Relaxed structures: TiGeO4

In TiGeO4, a fraction x of the Ge atoms was replaced by Si. Every composition used one cell of 12 atoms with 2 of these sites, and the atoms and the lattice relaxed.

TiGeO4 (Cmmm), relaxed in WC (SIESTA):
{"group": "Cmmm", "cell": {"a": 6.421, "b": 6.455, "c": 2.92}, "sites": [["Ge", "2d", 0, 0, 0.5], ["O", "4h", 0.1973, 0.5, 0.5], ["O", "4i", 0, 0.1925, 0], ["Ti", "2b", 0, 0.5, 0]]}

Ti2SiGeO8 (Immm), relaxed in WC (SIESTA):
{"group": "Immm", "cell": {"a": 5.727, "b": 6.331, "c": 6.364}, "sites": [["Ge", "2a", 0, 0, 0], ["O", "4g", 0, 0.2998, 0], ["O", "4h", 0, 0.2058, 0.5], ["O", "8m", 0.2352, 0.5, 0.312], ["Si", "2b", 0, 0.5, 0.5], ["Ti", "4f", 0.2489, 0, 0.5]]}
